Relaxed structures: Ga2AlN3

In Ga2AlN3, every N atom was replaced by P, As or Sb. Each began in the structure of Ga2AlN3, and the atoms and the lattice relaxed within its symmetry.

Ga2AlN3 (Imm2), relaxed in rSCAN (VASP):
{"group": "Imm2", "cell": {"a": 3.15, "b": 9.45, "c": 4.451}, "sites": [["Al", "2b", 0, 0.5, 0.0009], ["Ga", "4d", 0, 0.166, 0.9996], ["N", "2a", 0, 0, 0.7367], ["N", "4d", 0, 0.3375, 0.7566]]}

Ga2AlP3 (Imm2), relaxed in rSCAN (VASP):
{"group": "Imm2", "cell": {"a": 3.858, "b": 11.572, "c": 5.455}, "sites": [["Al", "2b", 0, 0.5, 0.9993], ["Ga", "4d", 0, 0.1671, 0.0003], ["P", "2a", 0, 0, 0.25], ["P", "4d", 0, 0.3335, 0.2501]]}

Ga2AlP3 (Imm2), relaxed in LDA (CP2K):
{"group": "Imm2", "cell": {"a": 3.831, "b": 11.482, "c": 5.408}, "sites": [["Al", "2b", 0, 0.5, 0.0006], ["Ga", "4d", 0, 0.167, 0.9999], ["P", "2a", 0, 0, 0.7502], ["P", "4d", 0, 0.3333, 0.7497]]}

Ga2AlAs3 (Imm2), relaxed in rSCAN (VASP):
{"group": "Imm2", "cell": {"a": 4.018, "b": 12.039, "c": 5.666}, "sites": [["Al", "2b", 0, 0.5, 0.0011], ["As", "2a", 0, 0, 0.7493], ["As", "4d", 0, 0.3337, 0.7502], ["Ga", "4d", 0, 0.167, 0.9996]]}

Ga2AlSb3 (Imm2), relaxed in rSCAN (VASP):
{"group": "Imm2", "cell": {"a": 4.359, "b": 13.054, "c": 6.146}, "sites": [["Al", "2b", 0, 0.5, 0.999], ["Ga", "4d", 0, 0.1677, 0.0002], ["Sb", "2a", 0, 0, 0.2477], ["Sb", "4d", 0, 0.333, 0.2515]]}
